Relaxed structures: ZrTe

In ZrTe, one Te atom in 18 was replaced by P, S or I. All runs used one cell of 36 atoms, in which the atoms and the lattice relaxed.

P substituting for Te in ZrTe (P-6m2), 1 in 18, relaxed in r2SCAN:
{"group": "R3m", "cell": {"a": 11.383, "c": 23.083}, "sites": [["P", "3a", 0, 0, 0.9723], ["Te", "3a", 0, 0, 0.141], ["Te", "3a", 0, 0, 0.3063], ["Te", "3a", 0, 0, 0.4713], ["Te", "3a", 0, 0, 0.6381], ["Te", "3a", 0, 0, 0.8044], ["Te", "18c", 0.0017, 0.3341, 0.6389], ["Te", "18c", 0.0028, 0.3345, 0.8056], ["Zr", "9b", 0.1043, 0.2086, 0.052], ["Zr", "9b", 0.1046, 0.2092, 0.8926], ["Zr", "9b", 0.1094, 0.5547, 0.0557], ["Zr", "9b", 0.1104, 0.5552, 0.8896], ["Zr", "9b", 0.1105, 0.5553, 0.2215], ["Zr", "9b", 0.111, 0.222, 0.7219]]}

P substituting for Te in ZrTe (P-6m2), 1 in 18, relaxed in PBEsol:
{"group": "R3m", "cell": {"a": 11.184, "c": 22.97}, "sites": [["P", "3a", 0, 0, 0.9722], ["Te", "3a", 0, 0, 0.141], ["Te", "3a", 0, 0, 0.3064], ["Te", "3a", 0, 0, 0.4712], ["Te", "3a", 0, 0, 0.638], ["Te", "3a", 0, 0, 0.8045], ["Te", "18c", 0.0019, 0.3342, 0.6389], ["Te", "18c", 0.003, 0.3346, 0.8056], ["Zr", "9b", 0.1046, 0.2093, 0.0522], ["Zr", "9b", 0.105, 0.2099, 0.8923], ["Zr", "9b", 0.109, 0.5545, 0.0557], ["Zr", "9b", 0.1103, 0.5552, 0.8897], ["Zr", "9b", 0.1106, 0.5553, 0.2215], ["Zr", "9b", 0.1109, 0.2219, 0.7219]]}

S substituting for Te in ZrTe (P-6m2), 1 in 18, relaxed in r2SCAN:
{"group": "R3m", "cell": {"a": 11.367, "c": 23.099}, "sites": [["S", "3a", 0, 0, 0.9723], ["Te", "3a", 0, 0, 0.1406], ["Te", "3a", 0, 0, 0.3062], ["Te", "3a", 0, 0, 0.4715], ["Te", "3a", 0, 0, 0.6383], ["Te", "3a", 0, 0, 0.8047], ["Te", "18c", 0.0017, 0.3342, 0.6389], ["Te", "18c", 0.0025, 0.3345, 0.8056], ["Zr", "9b", 0.1052, 0.2104, 0.0528], ["Zr", "9b", 0.1055, 0.2111, 0.8917], ["Zr", "9b", 0.1097, 0.5548, 0.0557], ["Zr", "9b", 0.1106, 0.5553, 0.2216], ["Zr", "9b", 0.1106, 0.5553, 0.8895], ["Zr", "9b", 0.1111, 0.5555, 0.3887]]}

S substituting for Te in ZrTe (P-6m2), 1 in 18, relaxed in PBEsol:
{"group": "R3m", "cell": {"a": 11.166, "c": 22.988}, "sites": [["S", "3a", 0, 0, 0.9723], ["Te", "3a", 0, 0, 0.1407], ["Te", "3a", 0, 0, 0.3063], ["Te", "3a", 0, 0, 0.4714], ["Te", "3a", 0, 0, 0.6382], ["Te", "3a", 0, 0, 0.8046], ["Te", "18c", 0.0017, 0.3341, 0.6389], ["Te", "18c", 0.0027, 0.3346, 0.8056], ["Zr", "9b", 0.1051, 0.2102, 0.0527], ["Zr", "9b", 0.1055, 0.211, 0.8918], ["Zr", "9b", 0.1094, 0.5547, 0.0558], ["Zr", "9b", 0.1106, 0.5553, 0.2215], ["Zr", "9b", 0.1106, 0.5553, 0.8895], ["Zr", "9b", 0.1111, 0.2222, 0.722]]}

I substituting for Te in ZrTe (P-6m2), 1 in 18, relaxed in r2SCAN:
{"group": "R3m", "cell": {"a": 11.427, "c": 23.208}, "sites": [["I", "3a", 0, 0, 0.9722], ["Te", "3a", 0, 0, 0.1383], ["Te", "3a", 0, 0, 0.3054], ["Te", "3a", 0, 0, 0.4725], ["Te", "3a", 0, 0, 0.6391], ["Te", "3a", 0, 0, 0.8059], ["Te", "18c", 0.0001, 0.333, 0.3056], ["Te", "18c", 0.0002, 0.3329, 0.4722], ["Zr", "9b", 0.1084, 0.5542, 0.5548], ["Zr", "9b", 0.1085, 0.5542, 0.7229], ["Zr", "9b", 0.1107, 0.5553, 0.389], ["Zr", "9b", 0.1108, 0.2217, 0.3889], ["Zr", "9b", 0.1109, 0.5555, 0.2224], ["Zr", "9b", 0.1109, 0.2219, 0.222]]}

I substituting for Te in ZrTe (P-6m2), 1 in 18, relaxed in PBEsol:
{"group": "R3m", "cell": {"a": 11.217, "c": 23.112}, "sites": [["I", "3a", 0, 0, 0.9722], ["Te", "3a", 0, 0, 0.1384], ["Te", "3a", 0, 0, 0.3054], ["Te", "3a", 0, 0, 0.4725], ["Te", "3a", 0, 0, 0.639], ["Te", "3a", 0, 0, 0.8057], ["Te", "18c", 0.0002, 0.333, 0.4722], ["Te", "18c", 0.0002, 0.333, 0.3056], ["Zr", "9b", 0.1092, 0.5546, 0.5551], ["Zr", "9b", 0.1092, 0.5546, 0.7227], ["Zr", "9b", 0.1107, 0.5553, 0.3889], ["Zr", "9b", 0.1108, 0.5554, 0.2224], ["Zr", "9b", 0.1108, 0.2217, 0.389], ["Zr", "9b", 0.1109, 0.2218, 0.222]]}

I substituting for Te in ZrTe (P-6m2), 1 in 18, relaxed in r2SCAN+D3(BJ)-ATM:
{"group": "R3m", "cell": {"a": 11.362, "c": 23.159}, "sites": [["I", "3a", 0, 0, 0.9722], ["Te", "3a", 0, 0, 0.1383], ["Te", "3a", 0, 0, 0.3054], ["Te", "3a", 0, 0, 0.4725], ["Te", "3a", 0, 0, 0.6391], ["Te", "3a", 0, 0, 0.8058], ["Te", "18c", 0.0001, 0.333, 0.3056], ["Te", "18c", 0.0002, 0.3329, 0.4722], ["Zr", "9b", 0.1086, 0.5543, 0.5549], ["Zr", "9b", 0.1087, 0.5543, 0.7229], ["Zr", "9b", 0.1107, 0.5554, 0.389], ["Zr", "9b", 0.1109, 0.2217, 0.3889], ["Zr", "9b", 0.1109, 0.5555, 0.2224], ["Zr", "9b", 0.1109, 0.2219, 0.222]]}
